Hexagonal AuAlTe2 from first principles

This crystal was modelled from AuGaSe2 (P-6m2; itself made from CuS by substitution) by replacing Se by Te, then replacing Ga by Al.

PBE+D3(BJ): plane-wave DFT (VASP), gave the structure

Computing times, on virtual CPUs of a shared server
Method | k-points | One run
PBE+D3(BJ) (VASP) | 9×9×2 | 3.3 min on 2 CPUs
One run is the wall time to compute the 12-atom cell from scratch, at fixed geometry with those k-points, plus any analysis of its bands, orbitals and charges, which differs between methods.

A machine-learned potential finds that this structure, once disturbed, distorts and gains at least 283 meV per atom. The density of states is a broadened average over interpolated bands, and can be 20% or more from the value at the Fermi level itself.

data_AuAlTe2
_symmetry_space_group_name_H-M 'P-6m2'
_symmetry_Int_Tables_number 187
_cell_length_a 4.538
_cell_length_b 4.538
_cell_length_c 21.389
_cell_angle_alpha 90
_cell_angle_beta 90
_cell_angle_gamma 120
loop_
_atom_site_label
_atom_site_fract_x
_atom_site_fract_y
_atom_site_fract_z
Al1 0.3333 0.6667 0.3717
Al2 0.3333 0.6667 0
Te1 0.6667 0.3333 0.1561
Te2 0.6667 0.3333 0.3278
Te3 0.3333 0.6667 0.5
Te4 0 0 0
Au1 0 0 0.1339
Au2 0 0 0.5

Property | PBE+D3(BJ)
Formation energy (eV/atom) | 0.166
Volume per atom (Å³) | 31.79
Density of states within 0.4 eV of E_F (states/eV per atom) | 0.60

It has no band gap in PBE+D3(BJ).

In PBE+D3(BJ) it is unstable against its elements.